Cubic MgZrIrCo from first principles

MgZrIrCo was derived from MgZrIrCo (F-43m) by rearranging the Mg and Zr atoms into a pattern of space group P-43m.

How was it computed?
We optimised the atoms and lattice with plane-wave r2SCAN in VASP, keeping the symmetry. For comparison we relaxed it with PBEsol (VASP) and the machine-learned potential MACE-MPA-0.

Computing times, on virtual CPUs of a shared Intel Xeon server
Method | k-points | One run
r2SCAN (VASP) | 5×5×5 | not given
r2SCAN (GPAW) | 5×5×5 | 17 min on 8 CPUs
PBEsol (VASP) | 5×5×5 | not given
TASK (VASP) | 5×5×5 | not given
MS2 (VASP) | 5×5×5 | not given
MACE-MPA-0 | n/a | under 1 s on 1 CPU
PBEsol+DMFT (w2dynamics) | 6×6×6 | not given
One run is the wall time to compute the 16-atom cell from scratch, at fixed geometry with those k-points, plus any analysis of its bands, orbitals and charges, which differs between methods. DMFT's k-points and times are for primitive cells, which can have fewer atoms, and one run covers its bands and all the iterations of its loop.

r2SCAN tends to overstate a metal's moments. Bulk MgZrIrCo (P-43m order) was computed with parallel spins. At its relaxed geometry under PBEsol, the lower of two antiparallel starts ends within 15 meV per magnetic atom, so the true order is left open. That test may not hold for r2SCAN, which finds much larger moments.

Where are the atoms?
data_MgZrIrCo
_symmetry_space_group_name_H-M 'P-43m'
_symmetry_Int_Tables_number 215
_cell_length_a 6.348
_cell_length_b 6.348
_cell_length_c 6.348
_cell_angle_alpha 90
_cell_angle_beta 90
_cell_angle_gamma 90
loop_
_atom_site_label
_atom_site_fract_x
_atom_site_fract_y
_atom_site_fract_z
Mg1 0 0 0.5
Zr1 0.5 0.5 0.5
Co1 0.2459 0.2459 0.7541
Zr2 0 0.5 0.5
Mg2 0 0 0
Ir1 0.2532 0.2532 0.2532

What is known of its stability?
At 0 K, MACE-MPA-0 finds no imaginary vibration at the zone centre.

What does the calculation predict?
Formation energy (eV/atom): r2SCAN gives −0.519, PBEsol gives −0.446, MACE-MPA-0 gives −0.453
Spin moment per atom (μB): r2SCAN gives 0.16, PBEsol gives 0.10
Volume per atom (Å³): r2SCAN gives 15.99, PBEsol gives 15.44, MACE-MPA-0 gives 16.21
Bulk modulus (GPa): MACE-MPA-0 gives 127

It has no band gap in r2SCAN. Dynamical mean-field theory (PBEsol+DMFT in w2dynamics; U = 7.3 eV and J = 0.88 eV on Co d) describes the paramagnet at 600 K. Such results depend on U and J. The paramagnet is a Fermi liquid. It has a mass enhancement of 1.9 and no large unscreened d moment.